Computed properties of Mg3PbSe2Te2 (Fmm2)

This crystal was derived from Pb2SeTe (Pmm2) by replacing 75% of the Pb by Sn in an ordered pattern, then replacing Sn by Mg.

Method
Our DFT code relaxed the cell in r2SCAN, with our DFT code's soft PAW datasets, plane waves to 500 eV, Gaussian smearing of 0.02 eV. That geometry also served for the hybrid HSE06 (VASP). A copy was also relaxed with PBEsol (our DFT code).

Computing times, on virtual CPUs of a shared Intel Xeon server
Method | k-points | One run
r2SCAN (our DFT code) | 4×4×4 | 2.6 min on 1 CPU
r2SCAN (GPAW) | 4×4×4 | not given
PBEsol (our DFT code) | 4×4×4 | 81 s on 1 CPU
v2-sregTM (VASP) | 4×4×4 | not given
SCAN (VASP) | 4×4×4 | not given
HSE06 (VASP) | 3×3×3 | not given
HISS (our DFT code) | 3×3×3 | 2.8 min on 1 CPU
One run is the wall time to compute the 8-atom cell from scratch, at fixed geometry with those k-points, plus any analysis of its bands, orbitals and charges, which differs between methods. Semilocal runs correct the energies, forces and stresses of HSE06 (VASP) and HISS (our DFT code) for a coarse k-mesh, and a single run's time leaves them out.

The cell's proportions changed by 67% as it relaxed. Spin-orbit coupling is left out of the properties listed below, though the crystal holds Pb and Te. The HSE06 k-mesh is coarse, which can put its gap about 0.1 eV off.

Structure
The crystal is orthorhombic (Fmm2). Its primitive cell in extended XYZ format, in Å:
8
Lattice="-4.3886 0 -6.095 4.3886 0 -6.095 4.3886 -4.8539 0" pbc="T T T"
Se -2.194 -0.297 -4.166
Se 6.583 -4.557 -4.166
Te 4.27 -2.427 -6.976
Te 0.118 -2.427 -6.976
Mg 0 0 -11.605
Mg 0 0 -5.51
Mg 2.194 -2.427 -8.846
Pb 2.194 -2.427 -2.866

Mg has 2 Se at 2.56 to 2.59 and 2 Te at 2.79 to 2.84 Å.

Properties
Property | r2SCAN | HSE06 | PBEsol
Band gap (eV) | 1.71 | 2.00 | 1.34
Formation energy (eV/atom) | −1.010 | n/a | −0.789
Volume per atom (Å³) | 32.46 | n/a | 31.76
Harmonic-mean electron mass (m_e) | 0.547 | 0.527 | 0.497
Harmonic-mean hole mass (m_e) | 0.83 | 0.78 | 0.78

In r2SCAN the gap is indirect; the valence edge is mainly Se p and Te p.

Stability
At 0 K, the machine-learned potential PET-OMat-S finds it unstable against strain.